Relaxed structures: TiCu5

In TiCu5, a fraction x of the Cu atoms was replaced by Ni. Every composition used one cell of 6 atoms with 5 of these sites, and the atoms and the lattice relaxed.

TiCu5 (F-43m), relaxed in LDA (VASP):
{"group": "F-43m", "cell": {"a": 6.599}, "sites": [["Cu", "4d", 0.25, 0.25, 0.75], ["Cu", "16e", 0.1247, 0.1247, 0.3753], ["Ti", "4a", 0, 0, 0]]}

TiCu5 (F-43m), relaxed in r2SCAN+rVV10 (our DFT code):
{"group": "F-43m", "cell": {"a": 6.668}, "sites": [["Cu", "4c", 0.25, 0.25, 0.25], ["Cu", "16e", 0.1246, 0.1246, 0.6246], ["Ti", "4a", 0, 0, 0]]}

TiCu5 (F-43m), relaxed in OFR2 (VASP):
{"group": "F-43m", "cell": {"a": 6.667}, "sites": [["Cu", "4c", 0.25, 0.25, 0.25], ["Cu", "16e", 0.1247, 0.1247, 0.6247], ["Ti", "4a", 0, 0, 0]]}

TiCu5 (F-43m), relaxed in optB88-vdW (SIESTA):
{"group": "F-43m", "cell": {"a": 6.757}, "sites": [["Cu", "4c", 0.25, 0.25, 0.25], ["Cu", "16e", 0.1246, 0.1246, 0.6246], ["Ti", "4a", 0, 0, 0]]}

TiCu3Ni2 (R3m), relaxed in PBEsol (our DFT code):
{"group": "R3m", "cell": {"a": 4.639, "c": 11.465}, "sites": [["Cu", "9b", 0.0013, 0.5006, 0.1259], ["Ni", "3a", 0, 0, 0.2491], ["Ni", "3a", 0, 0, 0.6258], ["Ti", "3a", 0, 0, 0.9974]]}

TiCu3Ni2 (R3m), relaxed in LDA (VASP):
{"group": "R3m", "cell": {"a": 4.592, "c": 11.352}, "sites": [["Cu", "9b", 0.1673, 0.3347, 0.2074], ["Ni", "3a", 0, 0, 0.3742], ["Ni", "3a", 0, 0, 0.751], ["Ti", "3a", 0, 0, 0.0026]]}

TiCu3Ni2 (R3m), relaxed in OFR2 (VASP):
{"group": "R3m", "cell": {"a": 4.642, "c": 11.469}, "sites": [["Cu", "9b", 0.0013, 0.5007, 0.126], ["Ni", "3a", 0, 0, 0.2488], ["Ni", "3a", 0, 0, 0.6259], ["Ti", "3a", 0, 0, 0.9974]]}

TiCu2Ni3 (Imm2), relaxed in PBEsol (our DFT code):
{"group": "Imm2", "cell": {"a": 4.6, "b": 4.664, "c": 6.533}, "sites": [["Cu", "4c", 0.2488, 0, 0.3769], ["Ni", "2b", 0, 0.5, 0.2508], ["Ni", "4d", 0, 0.2496, 0.6266], ["Ti", "2a", 0, 0, 0.9923]]}

TiCu2Ni3 (Imm2), relaxed in LDA (VASP):
{"group": "Imm2", "cell": {"a": 4.553, "b": 4.617, "c": 6.467}, "sites": [["Cu", "4c", 0.2488, 0, 0.6231], ["Ni", "2b", 0, 0.5, 0.7492], ["Ni", "4d", 0, 0.2496, 0.3734], ["Ti", "2a", 0, 0, 0.0079]]}

TiCu2Ni3 (Imm2), relaxed in r2SCAN+rVV10 (our DFT code):
{"group": "Imm2", "cell": {"a": 4.6, "b": 4.663, "c": 6.532}, "sites": [["Cu", "4c", 0.2487, 0, 0.623], ["Ni", "2b", 0, 0.5, 0.7496], ["Ni", "4d", 0, 0.2496, 0.3734], ["Ti", "2a", 0, 0, 0.0075]]}

TiCu2Ni3 (Imm2), relaxed in OFR2 (VASP):
{"group": "Imm2", "cell": {"a": 4.602, "b": 4.666, "c": 6.536}, "sites": [["Cu", "4c", 0.2487, 0, 0.377], ["Ni", "2b", 0, 0.5, 0.2505], ["Ni", "4d", 0, 0.2496, 0.6267], ["Ti", "2a", 0, 0, 0.9922]]}

TiCu2Ni3 (Imm2), relaxed in HSE06 (our DFT code):
{"group": "Imm2", "cell": {"a": 4.619, "b": 4.715, "c": 6.56}, "sites": [["Cu", "4c", 0.2484, 0, 0.3779], ["Ni", "2b", 0, 0.5, 0.2509], ["Ni", "4d", 0, 0.2502, 0.628], ["Ti", "2a", 0, 0, 0.9874]]}

TiCu2Ni3 (Imm2), relaxed in optB88-vdW (SIESTA):
{"group": "Imm2", "cell": {"a": 4.65, "b": 4.732, "c": 6.616}, "sites": [["Cu", "4c", 0.2486, 0, 0.3769], ["Ni", "2b", 0, 0.5, 0.2522], ["Ni", "4d", 0, 0.2498, 0.6269], ["Ti", "2a", 0, 0, 0.9901]]}

TiCuNi4 (R3m), relaxed in PBEsol (our DFT code):
{"group": "R3m", "cell": {"a": 4.61, "c": 11.241}, "sites": [["Cu", "3a", 0, 0, 0.6241], ["Ni", "3a", 0, 0, 0.2489], ["Ni", "9b", 0.001, 0.5005, 0.1247], ["Ti", "3a", 0, 0, 0.0029]]}

TiCuNi4 (R3m), relaxed in LDA (VASP):
{"group": "R3m", "cell": {"a": 4.563, "c": 11.128}, "sites": [["Cu", "3a", 0, 0, 0.3759], ["Ni", "3a", 0, 0, 0.7512], ["Ni", "9b", 0.1671, 0.3343, 0.2086], ["Ti", "3a", 0, 0, 0.9971]]}

TiCuNi4 (R3m), relaxed in OFR2 (VASP):
{"group": "R3m", "cell": {"a": 4.61, "c": 11.245}, "sites": [["Cu", "3a", 0, 0, 0.6241], ["Ni", "3a", 0, 0, 0.2489], ["Ni", "9b", 0.001, 0.5005, 0.1247], ["Ti", "3a", 0, 0, 0.0028]]}

TiNi5 (F-43m), relaxed in r2SCAN+rVV10 (our DFT code):
{"group": "F-43m", "cell": {"a": 6.473}, "sites": [["Ni", "4c", 0.25, 0.25, 0.25], ["Ni", "16e", 0.1243, 0.1243, 0.6243], ["Ti", "4a", 0, 0, 0]]}

TiNi5 (F-43m), relaxed in OFR2 (VASP):
{"group": "F-43m", "cell": {"a": 6.474}, "sites": [["Ni", "4d", 0.25, 0.25, 0.75], ["Ni", "16e", 0.1244, 0.1244, 0.3756], ["Ti", "4a", 0, 0, 0]]}

TiNi5 (F-43m), relaxed in optB88-vdW (SIESTA):
{"group": "F-43m", "cell": {"a": 6.556}, "sites": [["Ni", "4c", 0.25, 0.25, 0.25], ["Ni", "16e", 0.1244, 0.1244, 0.6244], ["Ti", "4a", 0, 0, 0]]}
